Computed properties of ZrWTi2Si4 (Pmmm)

ZrWTi2Si4 was built from ZrTaTi2Si4 (Pmm2; itself made from TiSi by substitution) by replacing Ta by W.

Method
We optimised the atoms and lattice with plane-wave r2SCAN in VASP, keeping the symmetry. We then ran WC+SOC (GPAW) on the result. For comparison we relaxed it with PBEsol (VASP) and the machine-learned potential PET-OMat-S.

Computing times, on virtual CPUs of a shared Intel Xeon server
Method | k-points | One run
r2SCAN (VASP) | 11×5×9 | not given
PBEsol (VASP) | 11×5×9 | not given
WC+SOC (GPAW) | 11×5×9 | 2.6 min on 4 CPUs
r2SCAN+rVV10 (VASP) | 11×5×9 | not given
PET-OMat-S | n/a | under 1 s on 1 CPU
One run is the wall time to compute the 8-atom cell from scratch, at fixed geometry with those k-points, plus any analysis of its bands, orbitals and charges, which differs between methods.

A machine-learned potential finds that this structure, once disturbed, distorts and gains at least 252 meV per atom. The density of states is a broadened average over interpolated bands, and can be 20% or more from the value at the Fermi level itself.

Structure
The crystal is orthorhombic (Pmmm). Its primitive cell in POSCAR format:
ZrWTi2Si4
1.0
3.621 0 0
0 7.5222 0
0 0 4.4954
Si Ti Zr W
4 2 1 1
Direct
0 0.7581 0.5508
0 0.2419 0.5508
0.5 0.2399 0.0508
0.5 0.7601 0.0508
0.5 0.5 0.5508
0.5 0 0.5508
0 0.5 0.0508
0 0 0.0508

Stability
At 0 K, PET-OMat-S finds it unstable, with imaginary vibration at the zone centre (down to 101i cm⁻¹).

Properties
Property | r2SCAN | PBEsol | WC+SOC | PET-OMat-S
Formation energy (eV/atom) | −0.324 | −0.426 | n/a | −0.344
Volume per atom (Å³) | 15.31 | 14.99 | n/a | 15.55
Density of states at E_F (states/eV per atom) | 0.58 | 0.62 | 0.64 | n/a

It has no band gap in r2SCAN.